Relaxed structures: Al2TiO5

In Al2TiO5, one Al atom in 12 was replaced by B, Ru or Ir. All runs used one cell of 48 atoms, in which the atoms and the lattice relaxed.

B substituting for Al in Al2TiO5 (Cmcm), 1 in 12, relaxed in r2SCAN (doubtful: the result may have an error that comes from the set-up or the analysis):
48
Lattice="5.2219 -4.687 0.0138 -5.2219 -4.687 0.0138 0 0.0284 -9.9702" pbc="T T T"
B 1.741 -3.653 -9.574
Al -0.094 -7.992 -9.387
Al -1.646 -3.305 -9.401
O 1.741 -7.542 -9.328
O 0.431 -2.9 -9.338
O 3.05 -2.9 -9.338
O 1.741 -4.98 -8.887
O 0.086 -0.342 -8.761
O -1.827 -5.029 -8.747
O -0.071 -7.048 -7.725
O -1.67 -2.361 -7.739
Ti 1.741 -6.357 -7.576
Ti -1.789 -6.301 -7.406
Ti 0.048 -1.614 -7.42
O 1.741 -2.297 -7.119
O 1.741 -5.039 -6.239
O -1.658 -5.093 -6.056
O -0.082 -0.406 -6.07
O 1.741 -7.613 -5.872
O -1.648 -7.6 -5.594
O -0.092 -2.913 -5.608
Al 1.741 -3.298 -5.519
Al -1.791 -3.429 -5.36
Al 0.05 -8.116 -5.346
Al 1.741 -5.861 -4.61
Al -1.69 -6.063 -4.381
Al -0.051 -1.376 -4.395
O 0.128 -6.499 -4.268
O -1.868 -1.812 -4.282
O 1.741 -1.771 -4.331
O 1.741 -4.251 -3.853
O 0.082 -9.019 -3.727
O -1.822 -4.332 -3.741
O -1.685 -7.001 -2.664
O -0.056 -2.314 -2.678
Ti 1.741 -2.934 -2.51
Ti 0.009 -7.74 -2.393
Ti -1.749 -3.053 -2.407
O 1.741 -6.963 -2.177
O -0.149 -8.956 -1.057
O -3.481 -6.181 -1.119
O -1.592 -4.269 -1.071
O 1.741 -4.198 -1.054
O -0.138 -6.493 -0.559
O -1.602 -1.806 -0.573
Al 1.741 -6.035 -0.531
Al -1.86 -5.963 -0.41
Al 0.119 -1.276 -0.424

B substituting for Al in Al2TiO5 (Cmcm), 1 in 12, relaxed in r2SCAN+rVV10 (doubtful: the result may have an error that comes from the set-up or the analysis):
48
Lattice="5.2213 -4.6764 0.0119 -5.2213 -4.6764 0.0119 0 0.0245 -9.9274" pbc="T T T"
B 1.74 -3.65 -9.531
Al -1.645 -3.306 -9.361
Al -0.096 -7.982 -9.349
O 1.74 -7.538 -9.291
O 0.428 -2.898 -9.297
O 3.053 -2.898 -9.297
O 1.74 -4.974 -8.845
O -1.823 -5.024 -8.716
O 0.082 -0.348 -8.728
O -0.07 -7.053 -7.68
O -1.67 -2.377 -7.692
Ti 1.74 -6.356 -7.541
Ti -1.791 -6.302 -7.382
Ti 0.05 -1.626 -7.394
O 1.74 -2.309 -7.091
O 1.74 -5.036 -6.209
O -0.08 -0.409 -6.052
O -1.661 -5.086 -6.04
O 1.74 -7.604 -5.845
O -1.654 -7.588 -5.572
O -0.086 -2.912 -5.584
Al 1.74 -3.302 -5.493
Al -1.787 -3.422 -5.351
Al 0.046 -8.098 -5.339
Al 1.74 -5.854 -4.579
Al -1.691 -6.044 -4.367
Al -0.049 -1.368 -4.379
O 0.12 -6.481 -4.255
O -1.861 -1.804 -4.267
O 1.74 -1.765 -4.312
O 1.74 -4.244 -3.824
O 0.083 -8.995 -3.716
O -1.824 -4.318 -3.728
O -0.055 -2.292 -2.656
O -1.686 -6.969 -2.644
Ti 1.74 -2.918 -2.497
Ti 0.009 -7.711 -2.39
Ti -1.749 -3.035 -2.402
O 1.74 -6.932 -2.183
O -0.157 -8.935 -1.062
O -3.481 -6.158 -1.109
O -1.583 -4.258 -1.074
O 1.74 -4.189 -1.05
O -0.13 -6.474 -0.557
O -1.611 -1.797 -0.569
Al 1.74 -6.02 -0.531
Al -1.853 -5.95 -0.423
Al 0.113 -1.274 -0.435

Ru substituting for Al in Al2TiO5 (Cmcm), 1 in 12, spin-polarized, relaxed in HSE06:
48
Lattice="5.4307 -4.6917 0.0041 -5.4307 -4.6917 0.0041 0 0.0085 -9.6407" pbc="T T T"
Al 0.042 -8.078 -9.112
Al -1.852 -3.387 -9.116
Ru 1.81 -3.345 -9.106
O -1.701 -7.55 -9.015
O 1.81 -7.65 -8.987
O -0.109 -2.859 -9.02
O 1.81 -5.212 -8.491
O -1.791 -5.104 -8.51
O -0.019 -0.413 -8.514
O 0.003 -7.164 -7.176
Ti 1.81 -6.451 -7.176
Ti -1.795 -6.402 -7.219
O -1.813 -2.472 -7.18
O 1.81 -2.407 -7.152
Ti -0.015 -1.71 -7.223
O -1.793 -5.106 -5.944
O 1.81 -5.113 -5.936
O -0.017 -0.414 -5.948
O 0.003 -2.914 -5.451
Al -0.007 -8.058 -5.35
O -1.813 -7.605 -5.447
O 1.81 -7.627 -5.427
Al -1.803 -3.366 -5.354
Al 1.81 -3.368 -5.353
Al -1.81 -6.008 -4.276
Al 1.81 -6.007 -4.262
Al 0 -1.316 -4.28
O -0.005 -6.454 -4.158
O -1.805 -1.762 -4.162
O 1.81 -1.757 -4.154
O -0.009 -8.964 -3.689
O -1.801 -4.272 -3.693
O 1.81 -4.258 -3.69
Ti -0.001 -7.655 -2.418
O -1.809 -6.924 -2.385
O 1.81 -6.942 -2.436
Ti -1.809 -2.964 -2.422
Ti 1.81 -2.95 -2.405
O -0.001 -2.232 -2.389
O 1.81 -4.323 -1.189
O -0.016 -8.958 -1.132
O -1.794 -4.267 -1.136
O 0.034 -6.449 -0.68
O -1.844 -1.757 -0.684
O 1.81 -1.659 -0.68
Al -1.773 -5.995 -0.554
Al -0.037 -1.303 -0.558
Al 1.81 -6.046 -0.544

Ru substituting for Al in Al2TiO5 (Cmcm), 1 in 12, spin-polarized, relaxed in PBEsol:
48
Lattice="5.4606 -4.7085 0.0074 -5.4606 -4.7085 0.0074 0 0.0154 -9.5913" pbc="T T T"
Ru 1.82 -3.349 -9.132
Al 0.035 -8.094 -9.032
O -1.732 -7.584 -8.994
Al -1.856 -3.386 -9.039
O -0.088 -2.876 -9.002
O 1.82 -7.678 -8.942
O -1.795 -5.119 -8.453
O -0.026 -0.41 -8.461
O 1.82 -5.194 -8.444
O -0.005 -7.208 -7.163
Ti -1.815 -6.441 -7.181
O -1.815 -2.499 -7.17
O 1.82 -2.443 -7.155
Ti -0.005 -1.732 -7.188
Ti 1.82 -6.465 -7.146
O -1.813 -5.126 -5.914
O 1.82 -5.123 -5.903
O -0.007 -0.418 -5.921
O -1.824 -7.636 -5.416
O 1.82 -7.647 -5.399
O 0.003 -2.927 -5.423
Al -0.004 -8.082 -5.326
Al -1.816 -3.374 -5.334
Al 1.82 -3.376 -5.311
Al -1.826 -6.032 -4.236
Al 1.82 -6.017 -4.224
Al 0.006 -1.323 -4.244
O -0.006 -6.47 -4.135
O -1.814 -1.761 -4.143
O 1.82 -1.763 -4.123
O -0.007 -8.992 -3.655
O -1.813 -4.284 -3.663
O 1.82 -4.261 -3.658
Ti -0.002 -7.665 -2.396
O 1.82 -6.954 -2.404
O -1.817 -6.926 -2.359
Ti -1.818 -2.956 -2.403
O -0.004 -2.218 -2.367
Ti 1.82 -2.944 -2.339
O 1.82 -4.387 -1.189
O -0.03 -8.98 -1.118
O -1.79 -4.272 -1.125
O -1.85 -1.763 -0.654
O 1.82 -1.602 -0.663
O 0.03 -6.471 -0.646
Al -1.778 -6.006 -0.555
Al -0.042 -1.297 -0.562
Al 1.82 -6.107 -0.528

Ru substituting for Al in Al2TiO5 (Cmcm), 1 in 12, spin-polarized, relaxed in r2SCAN+rVV10:
48
Lattice="5.4372 -4.687 0.0083 -5.4372 -4.687 0.0083 0 0.0172 -9.6274" pbc="T T T"
Al 0.045 -8.06 -9.081
Al -1.857 -3.373 -9.089
Ru 1.812 -3.334 -9.08
O 1.812 -7.633 -8.978
O -1.702 -7.54 -9.02
O -0.11 -2.853 -9.029
O 1.812 -5.189 -8.471
O -1.795 -5.092 -8.495
O -0.017 -0.405 -8.504
O 0.002 -7.183 -7.173
Ti 1.812 -6.458 -7.157
Ti -1.802 -6.409 -7.21
O -1.814 -2.496 -7.181
Ti -0.01 -1.722 -7.218
O 1.812 -2.42 -7.112
O -1.79 -5.102 -5.935
O 1.812 -5.107 -5.922
O -0.022 -0.415 -5.943
O -1.811 -7.61 -5.425
O 1.812 -7.624 -5.408
O -0.001 -2.923 -5.433
Al -0.008 -8.052 -5.34
Al -1.804 -3.365 -5.348
Al 1.812 -3.361 -5.341
Al -1.812 -6.002 -4.263
Al 0 -1.315 -4.272
O -0.003 -6.434 -4.154
Al 1.812 -5.994 -4.242
O -1.809 -1.747 -4.162
O 1.812 -1.743 -4.149
O -0.006 -8.954 -3.673
O -1.806 -4.267 -3.682
O 1.812 -4.247 -3.679
Ti -0.001 -7.631 -2.408
O -1.809 -6.887 -2.379
O 1.812 -6.911 -2.42
Ti -1.811 -2.944 -2.416
Ti 1.812 -2.931 -2.39
O -0.003 -2.2 -2.387
O 1.812 -4.316 -1.182
O -0.013 -8.942 -1.12
O -1.799 -4.255 -1.129
O 0.034 -6.427 -0.661
O -1.847 -1.74 -0.669
O 1.812 -1.637 -0.663
Al -1.773 -5.983 -0.557
Al -0.039 -1.296 -0.566
Al 1.812 -6.038 -0.544

Ir substituting for Al in Al2TiO5 (Cmcm), 1 in 12, relaxed in PBEsol:
48
Lattice="5.4795 -4.6845 0.0219 -5.4795 -4.6845 0.0219 0 0.0452 -9.6096" pbc="T T T"
Al -1.891 -3.353 -9.063
Al 0.064 -8.038 -9.042
O -1.683 -7.548 -9.013
Ir 1.826 -3.235 -8.989
O -0.143 -2.864 -9.035
O 1.826 -7.575 -8.936
O -1.834 -5.079 -8.472
O 0.007 -0.395 -8.493
O 1.826 -5.122 -8.389
Ti -1.819 -6.412 -7.206
O -1.827 -2.48 -7.162
Ti -0.008 -1.727 -7.228
O 0.001 -7.165 -7.141
Ti 1.826 -6.432 -7.122
O 1.826 -2.383 -7.059
O -1.791 -5.096 -5.928
O 1.826 -5.091 -5.87
O -0.035 -0.412 -5.95
O -1.829 -7.599 -5.39
O 1.826 -7.609 -5.384
O 0.003 -2.914 -5.412
Al -0.011 -8.035 -5.325
Al -1.816 -3.35 -5.347
Al 1.826 -3.347 -5.309
Al -1.818 -5.992 -4.254
Al -0.009 -1.308 -4.276
Al 1.826 -6.001 -4.212
O -1.824 -1.741 -4.151
O -0.003 -6.425 -4.129
O 1.826 -1.736 -4.141
O -1.824 -4.252 -3.67
O -0.003 -8.937 -3.649
O 1.826 -4.245 -3.617
Ti 0.008 -7.611 -2.385
O 1.826 -6.89 -2.403
Ti -1.834 -2.926 -2.407
Ti 1.826 -2.896 -2.4
O -0.003 -2.193 -2.37
O -1.823 -6.877 -2.348
O 0.02 -8.936 -1.112
O -1.847 -4.251 -1.134
O 1.826 -4.237 -1.111
O -1.871 -1.724 -0.663
O 0.044 -6.408 -0.642
O 1.826 -1.636 -0.619
Al -0.054 -1.302 -0.571
Al -1.772 -5.987 -0.549
Al 1.826 -5.996 -0.5

Ir substituting for Al in Al2TiO5 (Cmcm), 1 in 12, relaxed in r2SCAN:
48
Lattice="5.4614 -4.6859 0.0168 -5.4614 -4.6859 0.0168 0 0.0345 -9.6484" pbc="T T T"
Al 0.066 -8.059 -9.097
Al -1.887 -3.373 -9.114
O -0.155 -2.868 -9.063
O -1.666 -7.554 -9.046
O 1.82 -7.599 -8.976
Ir 1.82 -3.258 -9.041
O -1.819 -5.089 -8.516
O -0.002 -0.403 -8.532
O 1.82 -5.155 -8.444
O 0.003 -7.169 -7.162
Ti -1.802 -6.404 -7.232
Ti 1.82 -6.432 -7.154
O -1.824 -2.483 -7.179
Ti -0.019 -1.718 -7.249
O 1.82 -2.385 -7.107
O -0.033 -0.41 -5.966
O -1.788 -5.096 -5.949
O 1.82 -5.094 -5.9
O -1.825 -7.6 -5.42
O 1.82 -7.615 -5.407
Al -1.811 -3.354 -5.363
O 0.004 -2.914 -5.437
Al -0.01 -8.04 -5.346
Al 1.82 -3.351 -5.339
Al -1.814 -5.994 -4.277
Al -0.007 -1.308 -4.294
O -0.006 -6.43 -4.151
Al 1.82 -6.004 -4.239
O -1.815 -1.744 -4.167
O 1.82 -1.738 -4.158
O -0.007 -8.945 -3.677
O -1.813 -4.259 -3.693
O 1.82 -4.249 -3.656
Ti 0.007 -7.626 -2.403
O -1.818 -6.884 -2.363
O 1.82 -6.902 -2.43
Ti -1.827 -2.94 -2.42
Ti 1.82 -2.914 -2.415
O -0.003 -2.198 -2.38
O 0.017 -8.946 -1.121
O -1.838 -4.26 -1.138
O 1.82 -4.255 -1.134
O 0.047 -6.413 -0.662
O -1.868 -1.727 -0.679
Al -1.765 -5.992 -0.553
O 1.82 -1.638 -0.629
Al -0.055 -1.306 -0.57
Al 1.82 -5.999 -0.511

Ir substituting for Al in Al2TiO5 (Cmcm), 1 in 12, relaxed in r2SCAN+rVV10:
48
Lattice="5.4562 -4.6743 0.0167 -5.4562 -4.6743 0.0167 0 0.0345 -9.6231" pbc="T T T"
Al 0.066 -8.038 -9.07
Al -1.885 -3.364 -9.087
O 1.819 -7.582 -8.956
O -1.665 -7.539 -9.024
Ir 1.819 -3.249 -9.014
O -0.154 -2.864 -9.041
O -1.818 -5.078 -8.492
O 0 -0.404 -8.509
O 1.819 -5.142 -8.423
Ti -1.8 -6.395 -7.214
O -1.823 -2.485 -7.164
Ti -0.018 -1.72 -7.231
O 0.004 -7.159 -7.147
Ti 1.819 -6.424 -7.137
O 1.819 -2.381 -7.081
O -0.034 -0.412 -5.951
O -1.784 -5.086 -5.934
O 1.819 -5.082 -5.888
O -1.822 -7.587 -5.403
O 1.819 -7.603 -5.392
Al -1.808 -3.349 -5.35
O 0.004 -2.913 -5.42
Al -0.01 -8.023 -5.333
Al 1.819 -3.345 -5.325
Al -1.811 -5.979 -4.264
Al -0.008 -1.304 -4.281
Al 1.819 -5.987 -4.228
O -1.814 -1.736 -4.158
O 1.819 -1.73 -4.151
O -0.004 -6.41 -4.141
O -0.007 -8.922 -3.665
O -1.812 -4.247 -3.682
O 1.819 -4.238 -3.644
Ti 0.007 -7.602 -2.396
O -1.816 -6.863 -2.359
O 1.819 -6.877 -2.421
Ti -1.826 -2.927 -2.413
Ti 1.819 -2.9 -2.408
O -0.003 -2.189 -2.376
O 0.018 -8.921 -1.118
O -1.837 -4.247 -1.135
O 1.819 -4.241 -1.129
O 0.047 -6.39 -0.659
O -1.866 -1.716 -0.676
Al -1.764 -5.975 -0.554
O 1.819 -1.633 -0.627
Al -0.055 -1.301 -0.57
Al 1.819 -5.982 -0.513
